Tetragonal PdNiCu4Ga4 from first principles

This crystal was derived from PtNiCu4Ga4 (P4mm; itself made from NiCu2Al2 by substitution) by replacing Pt by Pd.

Method
PBEsol: plane-wave DFT (VASP), gave the structure
SevenNet-0: machine-learned potential, relaxed for itself

Computing times, on virtual CPUs of a shared server
Method | k-points | One run
PBEsol (VASP) | 11×11×3 | 1.9 min on 4 CPUs
SevenNet-0 | n/a | under 1 s on 1 CPU
One run is the wall time to compute the 10-atom cell from scratch, at fixed geometry with those k-points, plus any analysis of its bands, orbitals and charges, which differs between methods.

A machine-learned potential finds that this structure, once disturbed, distorts and gains at least 25 meV per atom. The density of states is a broadened average over interpolated bands, and can be 20% or more from the value at the Fermi level itself. In a related crystal, the density of states at E_F still moved on a denser k-mesh. The properties listed below are for a state with no moment on Ni. A review of the runs doubts the density of states, as the k-mesh, or the interpolation on it, may be too coarse.

Structure
data_PdNiCu4Ga4
_symmetry_space_group_name_H-M 'P4mm'
_symmetry_Int_Tables_number 99
_cell_length_a 3.056
_cell_length_b 3.056
_cell_length_c 13.887
_cell_angle_alpha 90
_cell_angle_beta 90
_cell_angle_gamma 90
loop_
_atom_site_label
_atom_site_fract_x
_atom_site_fract_y
_atom_site_fract_z
Ni1 0 0 0.7972
Cu1 0.5 0.5 0.3049
Cu2 0.5 0.5 0.5084
Cu3 0.5 0.5 0.7064
Cu4 0.5 0.5 0.8863
Ga1 0 0 0.979
Ga2 0 0 0.2007
Ga3 0 0 0.4063
Ga4 0 0 0.616
Pd1 0.5 0.5 0.0947

Stability
At 0 K, SevenNet-0 finds almost no stiffness against one strain.

Properties
Method | Formation energy (eV/atom) | Volume per atom (Å³) | Density of states at E_F (states/eV per atom)
PBEsol | −0.161 | 12.97 | 0.40
SevenNet-0 | −0.177 | 13.52 | n/a

It has no band gap in PBEsol.